Relaxed structures: NbSiC2

Films of NbSiC2 with (11-20) faces were cut to different thicknesses. Each has the bulk's composition, and bare surfaces. Indices refer to the conventional cell of the ordered crystal (P3m1). The in-plane lattice was held at the bulk's, and all atoms relaxed.

The (11-20) surface of NbSiC2 (P3m1), 4.8 Å film, relaxed in PBE (Quantum ESPRESSO):
12
Lattice="5.5493 0 0 0 5.5736 0 0 0 16.217" pbc="T T F"
C 0.812 0.955 6.436
Nb 5.48 4.707 6.646
C 3.476 4.756 6.596
Si 2.588 0.751 6.799
Nb 5.522 1.808 8.108
C 3.37 1.908 8.108
C 0.971 3.623 8.108
Si 2.882 3.764 8.108
Si 2.588 0.751 9.418
Nb 5.48 4.707 9.571
C 3.476 4.756 9.621
C 0.812 0.955 9.781

The (11-20) surface of NbSiC2 (P3m1), 6.4 Å film, relaxed in PBE (Quantum ESPRESSO):
16
Lattice="5.5493 0 0 0 5.5736 0 0 0 17.8255" pbc="T T F"
C 0.814 0.966 6.439
Nb 5.506 4.721 6.559
C 3.493 4.786 6.691
Si 2.571 0.769 6.843
C 0.906 3.646 8.024
Nb 5.504 1.77 8.149
C 3.356 1.901 8.089
Si 2.822 3.737 8.086
Si 2.822 0.95 9.74
Nb 5.504 4.557 9.676
C 3.356 4.688 9.736
C 0.906 0.859 9.801
Si 2.571 3.556 10.982
C 3.493 1.999 11.135
Nb 5.506 1.934 11.267
C 0.814 3.752 11.387

The (11-20) surface of NbSiC2 (P3m1), 8.0 Å film, relaxed in PBE (Quantum ESPRESSO):
20
Lattice="5.5493 0 0 0 5.5736 0 0 0 19.434" pbc="T T F"
C 0.836 0.958 6.384
Nb 5.475 4.731 6.553
C 3.462 4.753 6.695
Si 2.579 0.751 6.867
Nb 5.546 1.79 8.073
C 3.367 1.9 8.119
C 0.848 3.687 8.057
Si 2.789 3.731 8.119
C 0.929 0.938 9.717
Si 2.86 0.914 9.717
C 3.332 4.622 9.717
Nb 5.504 4.66 9.717
C 3.367 1.9 11.315
Si 2.789 3.731 11.315
Nb 5.546 1.79 11.361
C 0.848 3.687 11.377
Si 2.579 0.751 12.567
C 3.462 4.753 12.739
Nb 5.475 4.731 12.881
C 0.836 0.958 13.05

The (11-20) surface of NbSiC2 (P3m1), 9.7 Å film, relaxed in PBE (Quantum ESPRESSO):
24
Lattice="5.5493 0 0 0 5.5736 0 0 0 21.0425" pbc="T T F"
C 0.821 0.942 6.389
Nb 5.49 4.703 6.522
C 3.491 4.778 6.731
Si 2.561 0.754 6.89
C 0.882 3.673 8.024
Nb 5.517 1.803 8.07
C 3.347 1.901 8.14
Si 2.81 3.737 8.146
C 0.868 0.94 9.722
Si 2.802 0.928 9.749
Nb 5.526 4.63 9.665
C 3.343 4.654 9.747
C 3.343 1.867 11.296
C 0.868 3.727 11.32
Si 2.802 3.714 11.294
Nb 5.526 1.843 11.377
Si 2.81 0.95 12.897
C 3.347 4.687 12.902
C 0.882 0.886 13.018
Nb 5.517 4.59 12.972
Si 2.561 3.541 14.152
C 3.491 1.991 14.312
Nb 5.49 1.916 14.52
C 0.821 3.729 14.653
